Crystal record: EuInAl3 (Imma)

The starting structure is that of TbAl4 (Imma), with Tb replaced by Eu, and the Al on one of its sites replaced by In.

Method
VASP relaxed the atoms and the lattice in PBE+U, with PBE PAW potentials (Al, In_d, Eu), a 520 eV cutoff, Gaussian smearing of 0.1 eV, U = 6 eV on Eu f and 4×4×3 k-points along the computed cell's own vectors. The spins are collinear and spin–orbit coupling is left out, so no moment has an orbital part. An atom's moment is the part within a sphere round it, so the atoms' moments needn't add up to the cell's. In a test, a search of spin orders like the one below ended with antiparallel spins for three in four known antiferromagnets, and with parallel ones for seven in eight ferromagnets.

Computing times, on virtual CPUs of a shared Intel Xeon server
Method | k-points | Work | Runs | Total CPU time
PBE+U (VASP) | 4×4×3 | 1 cell of 20 atoms, relaxed | 12 | 45 h
A total includes any relaxation, mostly from another method's geometry, and further runs for band edges, spin states, other properties or references, whose cells and meshes can differ.

The PBE+U formation energy is against the pure elements, each relaxed by the same method, and has no fitted corrections. In a test on known compounds, such values lay typically 0.05 eV per atom from measured enthalpies, and over 0.18 in one case of ten. It doesn't show whether the crystal is stable against other compounds.

Results
Net spin moment of the 20-atom cell: PBE+U gives 0.00 μB
Formation energy: PBE+U gives −0.220 eV/atom
Volume: PBE+U gives 22.31 Å³ per atom

In PBE+U the state given has antiparallel spins that cancel, and no gap or one of under 0.1 eV. Its spins started with sizes of 7 μB on Eu. The cell was doubled to hold this order. The crystal was first relaxed from a start with parallel spins, and two other patterns of signs were then tried at that geometry. The lower lay 6 meV per atom of Eu below the first state, so it was relaxed in its turn and is the one given. The first had parallel spins, with a net moment of 28.23 μB for this cell. So small a difference leaves the true order open. The relaxation kept the symmetry of the atoms and their starting spins. Any distortions of under 0.02 Å were then averaged out.

Structure
The crystal is orthorhombic (Imma). Its 20-atom cell in POSCAR format:
EuInAl3
1.0
0 6.9161 0
2.2436 -3.4581 -7.1892
-8.9745 0 0
Al In Eu
12 4 4
Direct
0.133 0.766 0.4415
0.867 0.234 0.0585
0.2499 0.602 0.1505
0.7501 0.398 0.3495
0.1479 0.398 0.3495
0.8521 0.602 0.1505
0.133 0.766 0.9415
0.867 0.234 0.5585
0.2499 0.602 0.6505
0.7501 0.398 0.8495
0.1479 0.398 0.8495
0.8521 0.602 0.6505
0.5 0 0.25
0 0 0.25
0.5 0 0.75
0 0 0.75
0.3735 0.2471 0.0618
0.6265 0.7529 0.4382
0.3735 0.2471 0.5618
0.6265 0.7529 0.9382

Spin moments in μB, in the same order of atoms:
PBE+U: 0.00 0.00 0.00 0.00 0.00 0.00 0.00 0.00 0.00 0.00 0.00 0.00 0.00 0.00 0.00 0.00 6.70 6.70 −6.70 −6.70